Relaxed structures: Li2TaNbO6

One point defect at a time was put into Li2TaNbO6: Li vacancy (site 2 of 2); O vacancy (site 2 of 2); Nb-on-Ta antisite. The perfect cell has 40 atoms. Its lattice was held, and the atoms relaxed.

A neutral Li vacancy (site 2 of 2) in Li2TaNbO6 (R3), 40-atom cell, spin-polarized, relaxed in PBEsol (VASP):
{"group": "R3", "cell": {"a": 10.276, "c": 13.793}, "sites": [["Li", "3a", 0, 0, 0.7251], ["Li", "9b", 0.1672, 0.8317, 0.5516], ["Li", "9b", 0.1676, 0.8297, 0.0537], ["Nb", "3a", 0, 0, 0.0052], ["Nb", "9b", 0.1668, 0.8317, 0.3374], ["O", "9b", 0.0229, 0.6708, 0.4362], ["O", "9b", 0.0238, 0.3552, 0.9338], ["O", "9b", 0.0249, 0.1727, 0.4353], ["O", "9b", 0.0253, 0.8561, 0.9323], ["O", "9b", 0.1389, 0.6762, 0.9385], ["O", "9b", 0.1487, 0.4759, 0.4364], ["O", "9b", 0.16, 0.1426, 0.6024], ["O", "9b", 0.1644, 0.016, 0.0964], ["Ta", "3a", 0, 0, 0.504], ["Ta", "9b", 0.168, 0.3383, 0.837]]}
